Relaxed structures: WMoO6

In WMoO6, every W atom was replaced by S, Cr or Te. Each began in the structure of WMoO6, and the atoms and the lattice relaxed within its symmetry.

TeMoO6 (P4/n), held on the lattice of WMoO6, relaxed in PBEsol (VASP):
{"group": "P4/n", "origin": 2, "cell": {"a": 5.211, "c": 7.94}, "sites": [["Mo", "2c", 0.25, 0.25, 0.2258], ["O", "2c", 0.25, 0.25, 0.4933], ["O", "2c", 0.25, 0.25, 0.9995], ["O", "8g", 0.055, 0.9433, 0.7556], ["Te", "2c", 0.25, 0.25, 0.7266]]}
